Relaxed structures: Pd4CuNiIn6

In Pd4CuNiIn6, every Cu atom was replaced by Co, Ag or Au. Each began in the structure of Pd4CuNiIn6, and the atoms and the lattice relaxed within its symmetry.

Pd4CuNiIn6 (I4/mmm), relaxed in r2SCAN+rVV10:
{"group": "I4/mmm", "cell": {"a": 4.57, "c": 19.154}, "sites": [["Cu", "2b", 0, 0, 0.5], ["In", "4d", 0, 0.5, 0.25], ["In", "8g", 0, 0.5, 0.0795], ["Ni", "2a", 0, 0, 0], ["Pd", "4e", 0, 0, 0.1632], ["Pd", "4e", 0, 0, 0.3347]]}

Pd4CoNiIn6 (I4/mmm), spin-polarized, relaxed in PBEsol:
{"group": "I4/mmm", "cell": {"a": 4.46, "c": 19.729}, "sites": [["Co", "2b", 0, 0, 0.5], ["In", "4d", 0, 0.5, 0.25], ["In", "8g", 0, 0.5, 0.0773], ["Ni", "2a", 0, 0, 0], ["Pd", "4e", 0, 0, 0.1643], ["Pd", "4e", 0, 0, 0.3385]]}

Pd4CoNiIn6 (I4/mmm), spin-polarized, relaxed in r2SCAN+rVV10:
{"group": "I4/mmm", "cell": {"a": 4.504, "c": 19.571}, "sites": [["Co", "2b", 0, 0, 0.5], ["In", "4d", 0, 0.5, 0.25], ["In", "8g", 0, 0.5, 0.0785], ["Ni", "2a", 0, 0, 0], ["Pd", "4e", 0, 0, 0.1648], ["Pd", "4e", 0, 0, 0.3375]]}

Pd4CoNiIn6 (I4/mmm), spin-polarized, relaxed in HSE06:
{"group": "I4/mmm", "cell": {"a": 4.597, "c": 19.264}, "sites": [["Co", "2b", 0, 0, 0.5], ["In", "4d", 0, 0.5, 0.25], ["In", "8g", 0, 0.5, 0.0798], ["Ni", "2a", 0, 0, 0], ["Pd", "4e", 0, 0, 0.1655], ["Pd", "4e", 0, 0, 0.3358]]}

Pd4CoNiIn6 (I4/mmm), spin-polarized, relaxed in HSEsol:
{"group": "I4/mmm", "cell": {"a": 4.529, "c": 19.155}, "sites": [["Co", "2b", 0, 0, 0.5], ["In", "4d", 0, 0.5, 0.25], ["In", "8g", 0, 0.5, 0.0794], ["Ni", "2a", 0, 0, 0], ["Pd", "4e", 0, 0, 0.1654], ["Pd", "4e", 0, 0, 0.3362]]}

Pd4NiAgIn6 (I4/mmm), relaxed in PBEsol:
{"group": "I4/mmm", "cell": {"a": 4.622, "c": 19.248}, "sites": [["Ag", "2b", 0, 0, 0.5], ["In", "4d", 0, 0.5, 0.25], ["In", "8g", 0, 0.5, 0.0834], ["Ni", "2a", 0, 0, 0], ["Pd", "4e", 0, 0, 0.1647], ["Pd", "4e", 0, 0, 0.332]]}

Pd4NiAgIn6 (I4/mmm), relaxed in r2SCAN+rVV10:
{"group": "I4/mmm", "cell": {"a": 4.625, "c": 19.275}, "sites": [["Ag", "2b", 0, 0, 0.5], ["In", "4d", 0, 0.5, 0.25], ["In", "8g", 0, 0.5, 0.0834], ["Ni", "2a", 0, 0, 0], ["Pd", "4e", 0, 0, 0.1646], ["Pd", "4e", 0, 0, 0.332]]}

Pd4NiAgIn6 (I4/mmm), relaxed in HSE06:
{"group": "I4/mmm", "cell": {"a": 4.65, "c": 19.422}, "sites": [["Ag", "2b", 0, 0, 0.5], ["In", "4d", 0, 0.5, 0.25], ["In", "8g", 0, 0.5, 0.0837], ["Ni", "2a", 0, 0, 0], ["Pd", "4e", 0, 0, 0.1649], ["Pd", "4e", 0, 0, 0.3321]]}

Pd4NiAgIn6 (I4/mmm), relaxed in HSEsol:
{"group": "I4/mmm", "cell": {"a": 4.598, "c": 19.186}, "sites": [["Ag", "2b", 0, 0, 0.5], ["In", "4d", 0, 0.5, 0.25], ["In", "8g", 0, 0.5, 0.0835], ["Ni", "2a", 0, 0, 0], ["Pd", "4e", 0, 0, 0.1649], ["Pd", "4e", 0, 0, 0.3322]]}

Pd4NiAuIn6 (I4/mmm), relaxed in PBEsol:
{"group": "I4/mmm", "cell": {"a": 4.621, "c": 19.329}, "sites": [["Au", "2b", 0, 0, 0.5], ["In", "4d", 0, 0.5, 0.25], ["In", "8g", 0, 0.5, 0.0837], ["Ni", "2a", 0, 0, 0], ["Pd", "4e", 0, 0, 0.1631], ["Pd", "4e", 0, 0, 0.3293]]}

Pd4NiAuIn6 (I4/mmm), relaxed in r2SCAN+rVV10:
{"group": "I4/mmm", "cell": {"a": 4.624, "c": 19.349}, "sites": [["Au", "2b", 0, 0, 0.5], ["In", "4d", 0, 0.5, 0.25], ["In", "8g", 0, 0.5, 0.0836], ["Ni", "2a", 0, 0, 0], ["Pd", "4e", 0, 0, 0.1627], ["Pd", "4e", 0, 0, 0.3292]]}

Pd4NiAuIn6 (I4/mmm), relaxed in HSE06:
{"group": "I4/mmm", "cell": {"a": 4.647, "c": 19.485}, "sites": [["Au", "2b", 0, 0, 0.5], ["In", "4d", 0, 0.5, 0.25], ["In", "8g", 0, 0.5, 0.0837], ["Ni", "2a", 0, 0, 0], ["Pd", "4e", 0, 0, 0.1632], ["Pd", "4e", 0, 0, 0.3295]]}

Pd4NiAuIn6 (I4/mmm), relaxed in HSEsol:
{"group": "I4/mmm", "cell": {"a": 4.594, "c": 19.263}, "sites": [["Au", "2b", 0, 0, 0.5], ["In", "4d", 0, 0.5, 0.25], ["In", "8g", 0, 0.5, 0.0836], ["Ni", "2a", 0, 0, 0], ["Pd", "4e", 0, 0, 0.1634], ["Pd", "4e", 0, 0, 0.3299]]}
